Relaxed structures: YNiBi

One point defect at a time was put into YNiBi: Ni-on-Y antisite; Bi-on-Y antisite; Bi interstitial. The perfect cell has 24 atoms. Its lattice was held, and the atoms relaxed.

A neutral Ni-on-Y antisite in YNiBi (F-43m), 24-atom cell, spin-polarized, relaxed in PBEsol (GPAW):
{"group": "F-43m", "cell": {"a": 12.77}, "sites": [["Bi", "4a", 0, 0, 0], ["Bi", "4b", 0, 0, 0.5], ["Bi", "24g", 0.0049, 0.25, 0.75], ["Ni", "4d", 0.25, 0.25, 0.75], ["Ni", "16e", 0.125, 0.125, 0.125], ["Ni", "16e", 0.132, 0.132, 0.632], ["Y", "4c", 0.25, 0.25, 0.25], ["Y", "24f", 0, 0, 0.2495]]}

A neutral Bi-on-Y antisite in YNiBi (F-43m), 24-atom cell, relaxed in PBEsol (GPAW):
{"group": "F-43m", "cell": {"a": 12.77}, "sites": [["Bi", "4a", 0, 0, 0], ["Bi", "4b", 0, 0, 0.5], ["Bi", "4d", 0.25, 0.25, 0.75], ["Bi", "24g", 0.0036, 0.25, 0.25], ["Ni", "16e", 0.1245, 0.1245, 0.1245], ["Ni", "16e", 0.1256, 0.1256, 0.6256], ["Y", "4c", 0.25, 0.25, 0.25], ["Y", "24f", 0, 0, 0.25]]}

A neutral Bi interstitial in YNiBi (F-43m), 24-atom cell, relaxed in PBEsol (GPAW):
{"group": "F-43m", "cell": {"a": 12.77}, "sites": [["Bi", "4a", 0, 0, 0], ["Bi", "16e", 0.1224, 0.1224, 0.6224], ["Bi", "16e", 0.1351, 0.1351, 0.1351], ["Ni", "4c", 0.25, 0.25, 0.25], ["Ni", "4d", 0.25, 0.25, 0.75], ["Ni", "24f", 0, 0, 0.2446], ["Y", "16e", 0.1206, 0.1206, 0.3794], ["Y", "16e", 0.1322, 0.1322, 0.8678]]}
